Tetragonal Mg3Sc4Ti from first principles

This crystal was derived from Mg3Sc4Hf (P4/mmm) by replacing Hf by Ti.

We optimised the atoms and lattice with plane-wave r2SCAN in our DFT code, keeping the symmetry. We then ran the hybrid HSE06 (our DFT code) on the result. For comparison we relaxed it with PBEsol (our DFT code) and the machine-learned potential PET-OMat-S.

Computing times, on virtual CPUs of a shared AMD EPYC server
Method | k-points | One run
r2SCAN (our DFT code) | 11×11×2 | 59 s on 1 CPU
PBEsol (our DFT code) | 11×11×2 | 39 s on 1 CPU
MS-B86bl (VASP) | 11×11×2 | not given
r2SCAN+rVV10+SOC (our DFT code) | 11×11×2 | 69 s on 2 CPUs
HSE06 (our DFT code) | 9×9×2 | 41 s on 4 CPUs
HISS (our DFT code) | 9×9×2 | 59 s on 4 CPUs
PET-OMat-S | n/a | under 1 s on 1 CPU
One run is the wall time to compute the 8-atom cell from scratch, at fixed geometry with those k-points, plus any analysis of its bands, orbitals and charges, which differs between methods.

HSE06 tends to make a metal's bands too wide and its moments too large, so a GGA is often nearer to measurement. The density of states is a broadened average over interpolated bands, and can be 20% or more from the value at the Fermi level itself.

The crystal is tetragonal (P4/mmm). Its primitive cell in extended XYZ format, in Å:
8
Lattice="3.2268 0 0 0 3.2268 0 0 0 17.4614" pbc="T T T"
Mg 1.613 1.613 0
Mg 1.613 1.613 4.458
Mg 1.613 1.613 13.004
Sc 0 0 2.235
Sc 0 0 15.226
Sc 0 0 6.759
Sc 0 0 10.702
Ti 1.613 1.613 8.731

Property | Method and value
Formation energy (eV/atom) | r2SCAN gives −0.012, PBEsol gives 0.001, PET-OMat-S gives −0.001
Volume per atom (Å³) | r2SCAN gives 22.73, PBEsol gives 22.03, PET-OMat-S gives 22.83
Bulk modulus (GPa) | PBEsol gives 55, PET-OMat-S gives 50
Density of states at E_F (states/eV per atom) | r2SCAN gives 0.91, HSE06 gives 0.57, PBEsol gives 1.15
Shear modulus (GPa) | PBEsol gives 32, PET-OMat-S gives 27
Debye temperature from elasticity (K) | PBEsol gives 399, PET-OMat-S gives 365
Highest phonon at Γ (cm⁻¹) | PBEsol gives 263, PET-OMat-S gives 248

It has no band gap in r2SCAN, and the states at the Fermi level are mainly Sc d. It has none in HSE06 or HISS either.

At 0 K, PBEsol finds an imaginary vibration in a supercell of 256 atoms, which may only come from too few k-points, though PBEsol in the program VASP finds no imaginary vibration at the zone centre.